Tetragonal Li8MgMn3Ir4 from first principles

The starting structure is that of Li2MgIr (P-43m), with the Mg on one of its sites replaced by Mn.

Method
VASP relaxed the atoms and the lattice in PBE, with PBE PAW potentials (Li_sv, Mg, Mn_pv, Ir), a 520 eV cutoff, Gaussian smearing of 0.1 eV and 5×5×5 k-points along the computed cell's own vectors. The spins are collinear and spin–orbit coupling is left out, so no moment has an orbital part. An atom's moment is the part within a sphere round it, so the atoms' moments needn't add up to the cell's. In a test, such moments on V to Ni lay typically 0.2 to 0.4 μB from measured ordered moments. In a test, a search of spin orders like the one below ended with antiparallel spins for three in four known antiferromagnets, and with parallel ones for seven in eight ferromagnets.

Computing times, on virtual CPUs of a shared server
Method | k-points | Work | Runs | Total CPU time
PBE (VASP) | 5×5×5 | 1 cell of 16 atoms, relaxed | 8 | 40 min
A total includes any relaxation, mostly from another method's geometry, and further runs for band edges, spin states, other properties or references, whose cells and meshes can differ.

The PBE formation energy is against the pure elements, each relaxed by the same method, and has no fitted corrections. In a test on known compounds, such values lay typically 0.05 eV per atom from measured enthalpies, and over 0.18 in one case of ten. It doesn't show whether the crystal is stable against other compounds.

Results
Net spin moment of the 16-atom cell: PBE gives 3.43 μB
Formation energy: PBE gives −0.100 eV/atom
Volume: PBE gives 13.70 Å³ per atom

In PBE the state given has antiparallel spins that don't cancel, and no gap or one of under 0.1 eV. Its spins started with sizes of 4 μB on Mn. The crystal was first relaxed from a start with parallel spins, and one other pattern of signs was then tried at that geometry. That lay 148 meV per atom of Mn below the first state, so it was relaxed in its turn and is the one given. The first had parallel spins, with a net moment of 11.82 μB for this cell. An order that wasn't tried may lie lower. The relaxation kept the symmetry of the atoms and their starting spins. Any distortions of under 0.02 Å were then averaged out. The crystal started in the space group P-43m and ended in P-42m. That change may belong to this one state at 0 K, and need not be seen in a sample.

Structure
The crystal is tetragonal, P-42m (No. 111), with a = 5.927 Å, c = 6.238 Å. These and the sites are of the conventional cell, and the computed one has 16 atoms.

Element | Site | Position | Spin moment in PBE (μB)
Li | 1b | 1/2, 1/2, 1/2 | 0.00
Li | 2f | 0, 1/2, 1/2 | 0.01
Li | 1d | 1/2, 1/2, 0 | −0.03
Li | 4n | 0.2650, 0.7350, 0.2619 | 0.00
Mg | 1a | 0, 0, 0 | −0.01
Mn | 2e | 0, 1/2, 0 | 3.30
Mn | 1c | 0, 0, 1/2 | −3.31
Ir | 4n | 0.2415, 0.2415, 0.2473 | 0.03